Relaxed structures: MoTlOCl4

Sheets with different numbers of (100) layers were taken from layered MoTlOCl4, stacked as in the bulk. Indices refer to the conventional cell of the ordered crystal (C2). Each sheet stands free in vacuum, and its atoms and in-plane lattice relaxed.

MoTlOCl4 (C2), spin-polarized, relaxed in rVV10 (our DFT code):
{"group": "C2", "cell": {"a": 11.792, "b": 4.071, "c": 7.434, "beta": 110.07}, "sites": [["Cl", "4c", 0.1427, 0.5169, 0.3443], ["Cl", "4c", 0.1547, 0.5161, 0.8039], ["Mo", "2b", 0, 0.4195, 0.5], ["O", "2b", 0, 0.9985, 0.5], ["Tl", "2a", 0, 0.0024, 0]]}

A sheet of MoTlOCl4 (C2), 1 layer, spin-polarized, relaxed in r2SCAN+rVV10 (our DFT code):
7
Lattice="4.0056 0 0 0 7.2777 0 0 0 16.4259" pbc="T T F"
Cl 2.07 1.991 6.562
Cl 2.07 5.286 6.562
Tl 4.005 0 8.213
Mo 1.686 3.639 8.213
O 4.001 3.639 8.213
Cl 2.07 1.991 9.864
Cl 2.07 5.286 9.864

A sheet of MoTlOCl4 (C2), 1 layer, spin-polarized, relaxed in rVV10 (our DFT code):
7
Lattice="4.0329 0 0 0 7.3674 0 0 0 16.4259" pbc="T T F"
Cl 2.082 2.015 6.542
Cl 2.082 5.353 6.542
Tl 0.002 0 8.213
Mo 1.706 3.684 8.213
O 4.023 3.684 8.213
Cl 2.082 2.015 9.884
Cl 2.082 5.353 9.884

A sheet of MoTlOCl4 (C2), 1 layer, spin-polarized, relaxed in LDA (SIESTA) (doubtful):
7
Lattice="3.7403 0 0 0 7.1316 0 0 0 16.4259" pbc="T T F"
Cl 1.864 1.892 6.572
Cl 1.864 5.24 6.572
Tl 3.734 0 8.213
Mo 1.859 3.566 8.213
O 3.732 3.566 8.213
Cl 1.864 1.892 9.854
Cl 1.864 5.24 9.854

A sheet of MoTlOCl4 (C2), 2 layers, spin-polarized, relaxed in r2SCAN+rVV10 (our DFT code):
14
Lattice="4.0215 0 0 0 7.3055 0 0 0 21.9638" pbc="T T F"
Cl 2.075 1.997 6.505
Cl 2.082 5.298 6.55
Mo 1.687 3.622 8.163
O 4.019 3.633 8.179
Tl 0.002 7.274 8.242
Cl 2.079 1.941 9.768
Cl 2.077 5.256 9.852
Cl 0.066 0.061 12.112
Cl 0.068 3.377 12.196
Tl 2.013 5.348 13.721
O 2.008 1.684 13.785
Mo 3.698 1.695 13.801
Cl 0.071 0.019 15.414
Cl 0.064 3.32 15.458

A sheet of MoTlOCl4 (C2), 2 layers, spin-polarized, relaxed in rVV10 (our DFT code):
14
Lattice="4.0485 0 0 0 7.3997 0 0 0 21.9638" pbc="T T F"
Cl 2.088 2.031 6.49
Cl 2.094 5.376 6.539
Mo 1.707 3.674 8.169
O 4.04 3.687 8.186
Tl 0.006 7.373 8.253
Cl 2.089 1.968 9.791
Cl 2.091 5.329 9.881
Cl 0.066 0.057 12.082
Cl 0.065 3.418 12.172
Tl 2.03 5.413 13.711
O 2.016 1.699 13.777
Mo 3.731 1.712 13.794
Cl 0.069 0.01 15.424
Cl 0.064 3.355 15.474

A sheet of MoTlOCl4 (C2), 2 layers, spin-polarized, relaxed in LDA (SIESTA) (doubtful):
14
Lattice="3.7428 0 0 0 7.1553 0 0 0 21.9638" pbc="T T F"
Cl 1.864 1.85 6.618
Cl 1.865 5.214 6.642
Mo 1.86 3.519 8.26
O 3.735 3.522 8.265
Tl 3.737 7.104 8.295
Cl 1.865 1.84 9.883
Cl 1.865 5.187 9.928
Cl 3.736 0.022 12.036
Cl 3.737 3.368 12.081
O 1.864 1.686 13.699
Mo 3.732 1.689 13.703
Tl 1.865 5.26 13.669
Cl 3.736 3.359 15.346
Cl 3.737 7.149 15.322
